Relaxed structures: TaW2Mo

Films of TaW2Mo with (110) faces were cut to different thicknesses. Each has the bulk's composition, and bare surfaces. The in-plane lattice was held at the bulk's, and all atoms relaxed.

TaW2Mo (P4mm), relaxed in r2SCAN:
{"group": "P4mm", "cell": {"a": 3.19, "c": 6.397}, "sites": [["Mo", "1b", 0.5, 0.5, 0.2535], ["Ta", "1a", 0, 0, 0.9998], ["W", "1a", 0, 0, 0.4978], ["W", "1b", 0.5, 0.5, 0.743]]}

TaW2Mo (P4mm), relaxed in r2SCAN+D3(BJ)-ATM:
{"group": "P4mm", "cell": {"a": 3.183, "c": 6.383}, "sites": [["Mo", "1b", 0.5, 0.5, 0.2534], ["Ta", "1a", 0, 0, 0.9998], ["W", "1a", 0, 0, 0.4978], ["W", "1b", 0.5, 0.5, 0.7431]]}

The (110) surface of TaW2Mo (P4mm), 4.5 Å film, relaxed in r2SCAN:
8
Lattice="6.3968 0 0 0 4.5108 0 0 0 15.2427" pbc="T T F"
Ta 0.007 2.255 6.543
W 1.653 0 6.58
Mo 4.772 0 6.568
W 3.201 2.255 6.624
W 3.201 0 8.619
Ta 0.007 0 8.7
W 1.653 2.255 8.663
Mo 4.772 2.255 8.675

The (110) surface of TaW2Mo (P4mm), 4.5 Å film, relaxed in PBEsol:
8
Lattice="6.3607 0 0 0 4.4853 0 0 0 15.2427" pbc="T T F"
Ta 0.006 2.243 6.543
W 1.639 0 6.588
Mo 4.75 0 6.584
W 3.184 2.243 6.628
W 3.184 0 8.614
Ta 0.006 0 8.7
W 1.639 2.243 8.655
Mo 4.75 2.243 8.659

The (110) surface of TaW2Mo (P4mm), 4.5 Å film, relaxed in r2SCAN+D3(BJ)-ATM:
8
Lattice="6.3833 0 0 0 4.5015 0 0 0 15.2427" pbc="T T F"
Ta 0.007 2.251 6.539
W 1.648 0 6.577
Mo 4.763 0 6.564
W 3.194 2.251 6.621
W 3.194 0 8.621
Ta 0.007 0 8.703
W 1.648 2.251 8.666
Mo 4.763 2.251 8.678

The (110) surface of TaW2Mo (P4mm), 6.7 Å film, relaxed in r2SCAN:
12
Lattice="6.3968 0 0 0 4.5108 0 0 0 17.4853" pbc="T T F"
Mo 4.753 0 6.524
Ta 0.012 2.255 6.486
W 1.669 0 6.558
W 3.201 2.255 6.608
W 3.211 0 8.743
Ta 6.395 0 8.743
W 1.627 2.255 8.743
Mo 4.792 2.255 8.743
W 1.669 0 10.927
W 3.201 2.255 10.877
Mo 4.753 0 10.961
Ta 0.012 2.255 11

The (110) surface of TaW2Mo (P4mm), 6.7 Å film, relaxed in PBEsol:
12
Lattice="6.3607 0 0 0 4.4853 0 0 0 17.4853" pbc="T T F"
Mo 4.729 0 6.548
Ta 0.01 2.243 6.495
W 1.656 0 6.573
W 3.186 2.243 6.62
W 3.194 0 8.743
Ta 6.359 0 8.743
W 1.612 2.243 8.743
Mo 4.769 2.243 8.743
W 1.656 0 10.912
Mo 4.729 0 10.937
W 3.186 2.243 10.865
Ta 0.01 2.243 10.99

The (110) surface of TaW2Mo (P4mm), 6.7 Å film, relaxed in r2SCAN+D3(BJ)-ATM:
12
Lattice="6.3833 0 0 0 4.5015 0 0 0 17.4853" pbc="T T F"
Mo 4.744 0 6.524
Ta 0.012 2.251 6.485
W 1.665 0 6.558
W 3.195 2.251 6.608
W 3.204 0 8.743
Ta 6.381 0 8.743
W 1.623 2.251 8.743
Mo 4.782 2.251 8.743
W 1.665 0 10.927
W 3.195 2.251 10.877
Mo 4.744 0 10.961
Ta 0.012 2.251 11

The (110) surface of TaW2Mo (P4mm), 9.0 Å film, relaxed in r2SCAN:
16
Lattice="6.3968 0 0 0 4.5108 0 0 0 19.728" pbc="T T F"
Mo 4.76 0 6.519
Ta 0.015 2.255 6.507
W 1.667 0 6.557
W 3.201 2.255 6.615
W 3.211 0 8.733
Ta 6.394 0 8.719
W 1.633 2.255 8.743
Mo 4.781 2.255 8.734
W 1.633 0 10.985
Mo 4.781 0 10.994
W 3.211 2.255 10.995
Ta 6.394 2.255 11.009
W 3.201 0 13.113
Ta 0.015 0 13.221
W 1.667 2.255 13.171
Mo 4.76 2.255 13.209

The (110) surface of TaW2Mo (P4mm), 9.0 Å film, relaxed in PBEsol:
16
Lattice="6.3607 0 0 0 4.4853 0 0 0 19.728" pbc="T T F"
Mo 4.735 0 6.548
Ta 0.012 2.243 6.523
W 1.654 0 6.576
W 3.187 2.243 6.631
W 3.194 0 8.742
Ta 6.358 0 8.727
Mo 4.758 2.243 8.743
W 1.62 2.243 8.75
W 1.62 0 10.978
Mo 4.758 0 10.985
W 3.194 2.243 10.986
Ta 6.358 2.243 11.001
W 3.187 0 13.097
Ta 0.012 0 13.205
W 1.654 2.243 13.152
Mo 4.735 2.243 13.18

The (110) surface of TaW2Mo (P4mm), 9.0 Å film, relaxed in r2SCAN+D3(BJ)-ATM:
16
Lattice="6.3833 0 0 0 4.5015 0 0 0 19.728" pbc="T T F"
Mo 4.751 0 6.522
Ta 0.014 2.251 6.51
W 1.663 0 6.559
W 3.195 2.251 6.617
W 3.204 0 8.735
Ta 6.38 0 8.722
W 1.629 2.251 8.745
Mo 4.772 2.251 8.737
W 1.629 0 10.983
Mo 4.772 0 10.991
W 3.204 2.251 10.993
Ta 6.38 2.251 11.006
W 3.195 0 13.111
Ta 0.014 0 13.218
W 1.663 2.251 13.169
Mo 4.751 2.251 13.206
